Relaxed structures: AgAlO2

In AgAlO2, every Al atom was replaced by Sc, Ga, Y or In. Each began in the structure of AgAlO2, and the atoms and the lattice relaxed within its symmetry.

AgGaO2 (P63/mmc), held on the lattice of AgAlO2, relaxed in PBEsol (VASP):
{"group": "P6_3/mmc", "cell": {"a": 2.882, "c": 12.18}, "sites": [["Ag", "2c", "1/3", "2/3", 0.25], ["Ga", "2a", 0, 0, 0], ["O", "4f", "1/3", "2/3", 0.0834]]}
